Relaxed structures: CaLaAuGa

The Ca and La atoms of CaLaAuGa were arranged in different patterns on the sites that they share. All patterns used one cell of 16 atoms with 8 of these sites, and the atoms and the lattice relaxed.

CaLaAuGa (P42/mmc), relaxed in r2SCAN (VASP):
{"group": "P4_2/mmc", "cell": {"a": 5.333, "c": 7.219}, "sites": [["Au", "2c", 0, 0.5, 0], ["Ca", "2e", 0, 0, 0.25], ["Ga", "2d", 0, 0.5, 0.5], ["La", "2f", 0.5, 0.5, 0.25]]}

CaLaAuGa (P42/mmc), relaxed in PBEsol (Quantum ESPRESSO):
{"group": "P4_2/mmc", "cell": {"a": 5.265, "c": 7.106}, "sites": [["Au", "2c", 0, 0.5, 0], ["Ca", "2e", 0, 0, 0.25], ["Ga", "2d", 0, 0.5, 0.5], ["La", "2f", 0.5, 0.5, 0.25]]}

CaLaAuGa (P-43m), relaxed in PBEsol (Quantum ESPRESSO):
{"group": "P-43m", "cell": {"a": 7.334}, "sites": [["Au", "4e", 0.2484, 0.2484, 0.7516], ["Ca", "1a", 0, 0, 0], ["Ca", "3d", 0, 0, 0.5], ["Ga", "4e", 0.2467, 0.2467, 0.2467], ["La", "1b", 0.5, 0.5, 0.5], ["La", "3c", 0, 0.5, 0.5]]}

CaLaAuGa (P4/nmm), relaxed in r2SCAN (VASP):
{"group": "P4/nmm", "origin": 2, "cell": {"a": 5.135, "c": 7.726}, "sites": [["Au", "2c", 0.25, 0.25, 0.24], ["Ca", "2a", 0.25, 0.75, 0], ["Ga", "2c", 0.25, 0.25, 0.7582], ["La", "2b", 0.25, 0.75, 0.5]]}

CaLaAuGa (P4/nmm), relaxed in PBEsol (Quantum ESPRESSO):
{"group": "P4/nmm", "origin": 2, "cell": {"a": 5.014, "c": 7.738}, "sites": [["Au", "2c", 0.25, 0.25, 0.2359], ["Ca", "2a", 0.25, 0.75, 0], ["Ga", "2c", 0.25, 0.25, 0.759], ["La", "2b", 0.25, 0.75, 0.5]]}
